Relaxed structures: Mg3ZnO4

A uniaxial stress strained Mg3ZnO4 along [010]. Positive strain is tensile. The atoms and the rest of the lattice relaxed, so that the only stress is the imposed one.

Mg3ZnO4 (Cmmm), -0.8% uniaxial strain along [010], relaxed in PBE (VASP):
{"group": "Cmmm", "cell": {"a": 6.051, "b": 8.47, "c": 3.03}, "sites": [["Mg", "2b", 0, 0.5, 0], ["Mg", "4f", 0.25, 0.25, 0.5], ["O", "4h", 0.2433, 0.5, 0.5], ["O", "4i", 0, 0.2527, 0], ["Zn", "2a", 0, 0, 0]]}

Mg3ZnO4 (Cmmm), -1.6% uniaxial strain along [010], relaxed in PBE (VASP):
{"group": "Cmmm", "cell": {"a": 6.068, "b": 8.402, "c": 3.038}, "sites": [["Mg", "2b", 0, 0.5, 0], ["Mg", "4f", 0.25, 0.25, 0.5], ["O", "4h", 0.2426, 0.5, 0.5], ["O", "4i", 0, 0.2521, 0], ["Zn", "2a", 0, 0, 0]]}

Mg3ZnO4 (Cmmm), -2.4% uniaxial strain along [010], relaxed in PBE (VASP):
{"group": "Cmmm", "cell": {"a": 6.085, "b": 8.334, "c": 3.045}, "sites": [["Mg", "2b", 0, 0.5, 0], ["Mg", "4f", 0.25, 0.25, 0.5], ["O", "4h", 0.2418, 0.5, 0.5], ["O", "4i", 0, 0.2515, 0], ["Zn", "2a", 0, 0, 0]]}

Mg3ZnO4 (Cmmm), -2.4% uniaxial strain along [010], other dimensions held, relaxed in PBE (VASP):
{"group": "Cmmm", "cell": {"a": 6.035, "b": 8.334, "c": 3.023}, "sites": [["Mg", "2b", 0, 0.5, 0], ["Mg", "4f", 0.25, 0.25, 0.5], ["O", "4h", 0.2423, 0.5, 0.5], ["O", "4i", 0, 0.2521, 0], ["Zn", "2a", 0, 0, 0]]}
